Relaxed structures: Zn3SbI3

In Zn3SbI3, one Sb atom in 4 was replaced by Ge, As or Bi. All runs used one cell of 28 atoms, in which the atoms and the lattice relaxed.

Ge substituting for Sb in Zn3SbI3 (Pm), 1 in 4, relaxed in r2SCAN:
28
Lattice="-7.2055 0 -7.6738 7.2647 0 -7.6266 7.2351 -8.4805 0.0236" pbc="T T T"
I 6.385 -6.361 -13.698
I 2.603 -6.369 -11.124
Zn -0.157 -2.163 -11.058
I 2.595 -2.121 -11.136
Zn 7.078 -6.317 -11.034
Sb -1.021 -4.321 -9.937
Sb 6.214 -4.159 -9.913
Sb -1.011 0 -9.943
Zn 3.652 -4.221 -9.727
Zn -3.567 0 -9.724
Zn 3.809 0 -9.685
Zn 0.003 -4.262 -7.592
Zn 7.238 -4.218 -7.568
Zn 0.036 0 -7.613
I 2.623 -4.24 -7.311
I 9.858 -4.241 -7.287
I -4.62 0 -7.33
I 2.635 0 -7.305
I 6.36 -6.368 -6.065
I -0.875 -2.113 -6.088
I 6.355 -2.119 -6.048
I 2.566 -6.36 -3.486
I 2.574 -2.112 -3.474
Zn -0.221 -1.935 -3.366
Zn 7.014 -6.546 -3.343
Ge -1.085 0 -2.242
Zn 3.622 -4.259 -2.077
Zn -0.03 0 -0.114

Ge substituting for Sb in Zn3SbI3 (Pm), 1 in 4, relaxed in PBEsol:
28
Lattice="-7.1241 0 -7.5805 7.1916 0 -7.5423 7.1579 -8.3735 0.0191" pbc="T T T"
I 6.304 -6.285 -13.546
I 2.586 -6.287 -11.016
I 2.578 -2.09 -11.028
Zn 7.021 -6.236 -10.931
Zn -0.137 -2.137 -10.95
Sb -1.003 -4.273 -9.827
Sb 6.155 -4.1 -9.808
Sb -0.997 0 -9.827
Zn 3.605 -4.169 -9.611
Zn -3.54 0 -9.604
Zn 3.747 0 -9.579
Zn 0.015 -4.206 -7.493
Zn 7.173 -4.167 -7.474
Zn 0.045 0 -7.51
I 2.613 -4.186 -7.2
I 9.77 -4.187 -7.181
I -4.554 0 -7.212
I 2.623 0 -7.195
I 6.275 -6.285 -5.997
I -0.883 -2.088 -6.016
I 6.27 -2.088 -5.985
I 2.544 -6.283 -3.466
I 2.552 -2.086 -3.455
Zn -0.195 -1.903 -3.351
Zn 6.963 -6.47 -3.332
Ge -1.08 0 -2.212
Zn 3.571 -4.205 -2.05
Zn -0.023 0 -0.093

As substituting for Sb in Zn3SbI3 (Pm), 1 in 4, relaxed in r2SCAN:
28
Lattice="-7.128 0 -7.543 7.1883 0 -7.4982 7.1582 -8.7085 0.0224" pbc="T T T"
I 6.303 -6.539 -13.556
I 2.533 -6.552 -10.897
Zn 6.993 -6.524 -10.85
Zn -0.166 -2.185 -10.873
I 2.629 -2.164 -10.914
Sb -0.987 -4.366 -9.827
Sb 6.172 -4.342 -9.805
Sb -0.966 0 -9.831
Zn -3.511 0 -9.583
Zn 3.771 0 -9.558
Zn 3.628 -4.383 -9.547
Zn 7.162 -4.387 -7.456
Zn 0.003 -4.321 -7.478
Zn 0.053 0 -7.496
I -4.615 0 -7.201
I 2.676 0 -7.166
I 9.77 -4.363 -7.104
I 2.612 -4.346 -7.126
I 6.296 -6.573 -5.962
I 6.273 -2.169 -6.036
I -0.862 -2.135 -5.984
I 2.599 -6.545 -3.393
I 2.503 -2.157 -3.376
Zn 6.856 -6.642 -3.191
Zn -0.302 -2.066 -3.213
As -1.034 0 -2.278
Zn 3.598 -4.326 -2.026
Zn -0.085 0 -0.093

As substituting for Sb in Zn3SbI3 (Pm), 1 in 4, relaxed in PBEsol:
28
Lattice="-7.0356 0 -7.4336 7.1128 0 -7.4061 7.0742 -8.626 0.0138" pbc="T T T"
I 6.225 -6.476 -13.388
I 2.515 -6.489 -10.768
Zn -0.133 -2.161 -10.755
I 2.616 -2.145 -10.786
Zn 6.941 -6.465 -10.741
Sb -0.963 -4.32 -9.705
Sb 6.111 -4.306 -9.691
Sb -0.942 0 -9.706
Zn 3.58 -4.345 -9.416
Zn -3.474 0 -9.444
Zn 3.717 0 -9.431
Zn 7.034 0 -7.484
Zn 0.019 -4.276 -7.365
Zn 7.093 -4.35 -7.351
Zn 0.071 0 -7.382
I -4.54 0 -7.064
I 2.605 -4.303 -6.998
I 9.679 -4.323 -6.984
I 2.668 0 -7.037
I 6.186 -2.15 -5.968
I 6.208 -6.511 -5.893
I -0.866 -2.115 -5.906
I 2.577 -6.481 -3.366
I 2.477 -2.137 -3.348
Zn 6.792 -6.577 -3.181
Zn -0.283 -2.048 -3.195
As -1.022 0 -2.255
Zn 3.541 -4.281 -1.997

Bi substituting for Sb in Zn3SbI3 (Pm), 1 in 4, relaxed in r2SCAN:
28
Lattice="-7.1878 0 -7.5834 7.2826 0 -7.5704 7.2352 -8.8424 0.0065" pbc="T T T"
Zn 0.106 0 -15.115
I 6.458 -6.627 -13.635
I 2.633 -6.624 -10.964
I 2.594 -2.218 -10.955
Zn 7.031 -6.633 -10.903
Zn -0.204 -2.21 -10.909
Sb -0.993 -4.413 -9.893
Sb 6.242 -4.429 -9.887
Sb -0.993 0 -9.902
Zn 3.693 -4.409 -9.622
Zn -3.54 0 -9.616
Zn 3.649 0 -9.608
Zn 0.043 -4.435 -7.561
Zn 7.279 -4.407 -7.555
Zn 0.03 0 -7.563
I 2.655 -4.426 -7.206
I 9.89 -4.416 -7.199
I -4.557 0 -7.195
I 2.635 0 -7.183
I 6.404 -6.616 -6.086
I -0.832 -2.226 -6.093
I 6.41 -2.215 -6.058
I 2.547 -6.625 -3.378
Zn 7.03 -6.573 -3.376
Zn -0.206 -2.27 -3.382
I 2.585 -2.218 -3.387
Bi -1.028 0 -2.364
Zn 3.646 -4.433 -2.045

Bi substituting for Sb in Zn3SbI3 (Pm), 1 in 4, relaxed in PBEsol:
28
Lattice="-7.0947 0 -7.4766 7.2129 0 -7.487 7.1538 -8.7582 -0.0052" pbc="T T T"
Zn 0.138 0 -14.914
I 6.393 -6.564 -13.481
I 2.623 -6.561 -10.841
Zn 6.979 -6.569 -10.802
Zn -0.175 -2.189 -10.797
I 2.58 -2.196 -10.83
Sb -0.969 -4.372 -9.775
Sb 6.185 -4.386 -9.781
Sb -0.969 0 -9.786
Zn 3.649 -4.365 -9.501
Zn -3.503 0 -9.484
Zn 3.604 0 -9.484
Zn 0.064 -4.393 -7.455
Zn 7.217 -4.365 -7.46
Zn 0.047 0 -7.456
I 2.653 -4.386 -7.087
I 9.806 -4.372 -7.093
I -4.478 0 -7.065
I 2.63 0 -7.063
I 6.327 -6.553 -6.029
I -0.827 -2.205 -6.024
I 6.333 -2.194 -5.999
Zn 6.972 -6.508 -3.369
Zn -0.182 -2.25 -3.364
I 2.564 -2.197 -3.359
I 2.521 -6.562 -3.348
Bi -1.015 0 -2.344
Zn 3.59 -4.394 -2.019
